Relaxed structures: Fe2AsBr

Hydrostatic pressure was applied to Fe2AsBr. The atoms and the lattice relaxed at each pressure.

Fe2AsBr (P-6m2), spin-polarized, unstable to distortion according to a learned potential, relaxed in PBEsol (Quantum ESPRESSO):
{"group": "P-6m2", "cell": {"a": 3.629, "c": 5.814}, "sites": [["As", "1f", "2/3", "1/3", 0.5], ["Br", "1c", "1/3", "2/3", 0], ["Fe", "2g", 0, 0, 0.3066]]}

Fe2AsBr (P-6m2), at 5 GPa, spin-polarized, relaxed in PBEsol (Quantum ESPRESSO):
{"group": "P-6m2", "cell": {"a": 3.583, "c": 5.558}, "sites": [["As", "1f", "2/3", "1/3", 0.5], ["Br", "1c", "1/3", "2/3", 0], ["Fe", "2g", 0, 0, 0.2966]]}

Fe2AsBr (P-6m2), at 10 GPa, spin-polarized, relaxed in PBEsol (Quantum ESPRESSO):
{"group": "P-6m2", "cell": {"a": 3.654, "c": 4.979}, "sites": [["As", "1f", "2/3", "1/3", 0.5], ["Br", "1c", "1/3", "2/3", 0], ["Fe", "2g", 0, 0, 0.2719]]}

Fe2AsBr (P-6m2), at 15 GPa, spin-polarized, relaxed in PBEsol (Quantum ESPRESSO):
{"group": "P-6m2", "cell": {"a": 3.424, "c": 5.352}, "sites": [["As", "1f", "2/3", "1/3", 0.5], ["Br", "1c", "1/3", "2/3", 0], ["Fe", "2g", 0, 0, 0.2776]]}
